Crystal record: GeMgSeTe (P-6m2)

This crystal was modelled from SnZnSeTe (P-6m2; itself made from GaSe by substitution) by replacing Sn by Ge, then replacing Zn by Mg.

Method
Structure relaxed by rev-vdW-DF2 in the program VASP. Also run on that structure: LDA (GPAW).

Computing times, on virtual CPUs of a shared server
Method | k-points | Work | Runs | Total CPU time
LDA (GPAW) | 11×11×3 | 3 cells of 8 atoms, fixed geometry | 4 | 24 min
This crystal was computed as one of a series. A total includes any relaxation, mostly from another method's geometry, and further runs for band edges, spin states, other properties or references, whose cells and meshes can differ.

An atom moved by 1.4 Å as the cell relaxed, so its bonds may not be those that it was built with. The cell's proportions changed by 26% as it relaxed. A machine-learned potential finds that this structure, once disturbed, distorts and gains at least 202 meV per atom. Spin-orbit coupling is left out of the properties listed below, though the crystal holds Te.

Structure
The crystal is hexagonal, P-6m2 (No. 187), with a = 4.715 Å, c = 14.169 Å. Its sites are Mg 2i (2/3, 1/3, 0.1866); Se 2i (2/3, 1/3, 0.3665); Ge 2g (0, 0, 0.3443); Te 2g (0, 0, 0.1378). Mg has 1 Se at 2.55 and 3 Te at 2.81 Å; Ge has 3 Se at 2.74 and 1 Te at 2.93 Å.

Properties
Property | Method and value
Band gap (eV) | LDA gives 0.58
Formation energy (eV/atom) | rev-vdW-DF2 gives −0.412
Volume per atom (Å³) | rev-vdW-DF2 gives 34.09